Relaxed structures: La2Rh4NiPdB2

A uniaxial stress strained La2Rh4NiPdB2 along [001]. Positive strain is tensile. The atoms and the rest of the lattice relaxed, so that the only stress is the imposed one.

La2Rh4NiPdB2 (I4/mmm), relaxed in r2SCAN+rVV10+SOC:
{"group": "I4/mmm", "cell": {"a": 6.013, "c": 8.367}, "sites": [["B", "4e", 0, 0, 0.2615], ["La", "4c", 0, 0.5, 0], ["Ni", "2b", 0, 0, 0.5], ["Pd", "2a", 0, 0, 0], ["Rh", "8f", 0.25, 0.25, 0.25]]}

La2Rh4NiPdB2 (I4/mmm), relaxed in HISS:
{"group": "I4/mmm", "cell": {"a": 5.983, "c": 8.408}, "sites": [["B", "4e", 0, 0, 0.2615], ["La", "4c", 0, 0.5, 0], ["Ni", "2b", 0, 0, 0.5], ["Pd", "2a", 0, 0, 0], ["Rh", "8f", 0.25, 0.25, 0.25]]}

La2Rh4NiPdB2 (I4/mmm), -3% uniaxial strain along [001], relaxed in r2SCAN:
{"group": "I4/mmm", "cell": {"a": 6.085, "c": 8.148}, "sites": [["B", "4e", 0, 0, 0.2609], ["La", "4c", 0, 0.5, 0], ["Ni", "2b", 0, 0, 0.5], ["Pd", "2a", 0, 0, 0], ["Rh", "8f", 0.25, 0.25, 0.25]]}

La2Rh4NiPdB2 (I4/mmm), -3% uniaxial strain along [001], relaxed in PBEsol:
{"group": "I4/mmm", "cell": {"a": 6.035, "c": 8.08}, "sites": [["B", "4e", 0, 0, 0.2602], ["La", "4c", 0, 0.5, 0], ["Ni", "2b", 0, 0, 0.5], ["Pd", "2a", 0, 0, 0], ["Rh", "8f", 0.25, 0.25, 0.25]]}

La2Rh4NiPdB2 (I4/mmm), -3% uniaxial strain along [001], relaxed in r2SCAN+rVV10+SOC:
{"group": "I4/mmm", "cell": {"a": 6.064, "c": 8.116}, "sites": [["B", "4e", 0, 0, 0.2609], ["La", "4c", 0, 0.5, 0], ["Ni", "2b", 0, 0, 0.5], ["Pd", "2a", 0, 0, 0], ["Rh", "8f", 0.25, 0.25, 0.25]]}

La2Rh4NiPdB2 (I4/mmm), -3% uniaxial strain along [001], relaxed in HSE06:
{"group": "I4/mmm", "cell": {"a": 6.05, "c": 8.15}, "sites": [["B", "4e", 0, 0, 0.2606], ["La", "4c", 0, 0.5, 0], ["Ni", "2b", 0, 0, 0.5], ["Pd", "2a", 0, 0, 0], ["Rh", "8f", 0.25, 0.25, 0.25]]}

La2Rh4NiPdB2 (I4/mmm), -1.5% uniaxial strain along [001], relaxed in r2SCAN:
{"group": "I4/mmm", "cell": {"a": 6.058, "c": 8.274}, "sites": [["B", "4e", 0, 0, 0.2612], ["La", "4c", 0, 0.5, 0], ["Ni", "2b", 0, 0, 0.5], ["Pd", "2a", 0, 0, 0], ["Rh", "8f", 0.25, 0.25, 0.25]]}

La2Rh4NiPdB2 (I4/mmm), -1.5% uniaxial strain along [001], relaxed in PBEsol:
{"group": "I4/mmm", "cell": {"a": 6.01, "c": 8.205}, "sites": [["B", "4e", 0, 0, 0.2604], ["La", "4c", 0, 0.5, 0], ["Ni", "2b", 0, 0, 0.5], ["Pd", "2a", 0, 0, 0], ["Rh", "8f", 0.25, 0.25, 0.25]]}

La2Rh4NiPdB2 (I4/mmm), -1.5% uniaxial strain along [001], relaxed in r2SCAN+rVV10+SOC:
{"group": "I4/mmm", "cell": {"a": 6.038, "c": 8.241}, "sites": [["B", "4e", 0, 0, 0.2612], ["La", "4c", 0, 0.5, 0], ["Ni", "2b", 0, 0, 0.5], ["Pd", "2a", 0, 0, 0], ["Rh", "8f", 0.25, 0.25, 0.25]]}

La2Rh4NiPdB2 (I4/mmm), -1.5% uniaxial strain along [001], relaxed in HSE06:
{"group": "I4/mmm", "cell": {"a": 6.024, "c": 8.276}, "sites": [["B", "4e", 0, 0, 0.2608], ["La", "4c", 0, 0.5, 0], ["Ni", "2b", 0, 0, 0.5], ["Pd", "2a", 0, 0, 0], ["Rh", "8f", 0.25, 0.25, 0.25]]}

La2Rh4NiPdB2 (I4/mmm), +1.5% uniaxial strain along [001], relaxed in r2SCAN:
{"group": "I4/mmm", "cell": {"a": 6.011, "c": 8.526}, "sites": [["B", "4e", 0, 0, 0.2619], ["La", "4c", 0, 0.5, 0], ["Ni", "2b", 0, 0, 0.5], ["Pd", "2a", 0, 0, 0], ["Rh", "8f", 0.25, 0.25, 0.25]]}

La2Rh4NiPdB2 (I4/mmm), +1.5% uniaxial strain along [001], relaxed in PBEsol:
{"group": "I4/mmm", "cell": {"a": 5.963, "c": 8.455}, "sites": [["B", "4e", 0, 0, 0.261], ["La", "4c", 0, 0.5, 0], ["Ni", "2b", 0, 0, 0.5], ["Pd", "2a", 0, 0, 0], ["Rh", "8f", 0.25, 0.25, 0.25]]}

La2Rh4NiPdB2 (I4/mmm), +1.5% uniaxial strain along [001], relaxed in r2SCAN+rVV10+SOC:
{"group": "I4/mmm", "cell": {"a": 5.991, "c": 8.492}, "sites": [["B", "4e", 0, 0, 0.2619], ["La", "4c", 0, 0.5, 0], ["Ni", "2b", 0, 0, 0.5], ["Pd", "2a", 0, 0, 0], ["Rh", "8f", 0.25, 0.25, 0.25]]}

La2Rh4NiPdB2 (I4/mmm), +1.5% uniaxial strain along [001], relaxed in HSE06:
{"group": "I4/mmm", "cell": {"a": 5.978, "c": 8.529}, "sites": [["B", "4e", 0, 0, 0.2613], ["La", "4c", 0, 0.5, 0], ["Ni", "2b", 0, 0, 0.5], ["Pd", "2a", 0, 0, 0], ["Rh", "8f", 0.25, 0.25, 0.25]]}

La2Rh4NiPdB2 (I4/mmm), +3% uniaxial strain along [001], relaxed in r2SCAN:
{"group": "I4/mmm", "cell": {"a": 5.989, "c": 8.652}, "sites": [["B", "4e", 0, 0, 0.2624], ["La", "4c", 0, 0.5, 0], ["Ni", "2b", 0, 0, 0.5], ["Pd", "2a", 0, 0, 0], ["Rh", "8f", 0.25, 0.25, 0.25]]}

La2Rh4NiPdB2 (I4/mmm), +3% uniaxial strain along [001], relaxed in PBEsol:
{"group": "I4/mmm", "cell": {"a": 5.942, "c": 8.58}, "sites": [["B", "4e", 0, 0, 0.2614], ["La", "4c", 0, 0.5, 0], ["Ni", "2b", 0, 0, 0.5], ["Pd", "2a", 0, 0, 0], ["Rh", "8f", 0.25, 0.25, 0.25]]}

La2Rh4NiPdB2 (I4/mmm), +3% uniaxial strain along [001], relaxed in r2SCAN+rVV10+SOC:
{"group": "I4/mmm", "cell": {"a": 5.969, "c": 8.618}, "sites": [["B", "4e", 0, 0, 0.2624], ["La", "4c", 0, 0.5, 0], ["Ni", "2b", 0, 0, 0.5], ["Pd", "2a", 0, 0, 0], ["Rh", "8f", 0.25, 0.25, 0.25]]}

La2Rh4NiPdB2 (I4/mmm), +3% uniaxial strain along [001], relaxed in HSE06:
{"group": "I4/mmm", "cell": {"a": 5.958, "c": 8.655}, "sites": [["B", "4e", 0, 0, 0.2616], ["La", "4c", 0, 0.5, 0], ["Ni", "2b", 0, 0, 0.5], ["Pd", "2a", 0, 0, 0], ["Rh", "8f", 0.25, 0.25, 0.25]]}

La2Rh4NiPdB2 (I4/mmm), +3% uniaxial strain along [001], relaxed in HISS:
{"group": "I4/mmm", "cell": {"a": 5.941, "c": 8.66}, "sites": [["B", "4e", 0, 0, 0.2621], ["La", "4c", 0, 0.5, 0], ["Ni", "2b", 0, 0, 0.5], ["Pd", "2a", 0, 0, 0], ["Rh", "8f", 0.25, 0.25, 0.25]]}

La2Rh4NiPdB2 (I4/mmm), +3% uniaxial strain along [001], other dimensions held, relaxed in r2SCAN:
{"group": "I4/mmm", "cell": {"a": 6.034, "c": 8.652}, "sites": [["B", "4e", 0, 0, 0.2621], ["La", "4c", 0, 0.5, 0], ["Ni", "2b", 0, 0, 0.5], ["Pd", "2a", 0, 0, 0], ["Rh", "8f", 0.25, 0.25, 0.25]]}

La2Rh4NiPdB2 (I4/mmm), +3% uniaxial strain along [001], other dimensions held, relaxed in PBEsol:
{"group": "I4/mmm", "cell": {"a": 5.985, "c": 8.58}, "sites": [["B", "4e", 0, 0, 0.2611], ["La", "4c", 0, 0.5, 0], ["Ni", "2b", 0, 0, 0.5], ["Pd", "2a", 0, 0, 0], ["Rh", "8f", 0.25, 0.25, 0.25]]}

La2Rh4NiPdB2 (I4/mmm), +3% uniaxial strain along [001], other dimensions held, relaxed in r2SCAN+rVV10+SOC:
{"group": "I4/mmm", "cell": {"a": 6.014, "c": 8.618}, "sites": [["B", "4e", 0, 0, 0.262], ["La", "4c", 0, 0.5, 0], ["Ni", "2b", 0, 0, 0.5], ["Pd", "2a", 0, 0, 0], ["Rh", "8f", 0.25, 0.25, 0.25]]}

La2Rh4NiPdB2 (I4/mmm), +3% uniaxial strain along [001], other dimensions held, relaxed in HSE06:
{"group": "I4/mmm", "cell": {"a": 6.0, "c": 8.655}, "sites": [["B", "4e", 0, 0, 0.2613], ["La", "4c", 0, 0.5, 0], ["Ni", "2b", 0, 0, 0.5], ["Pd", "2a", 0, 0, 0], ["Rh", "8f", 0.25, 0.25, 0.25]]}
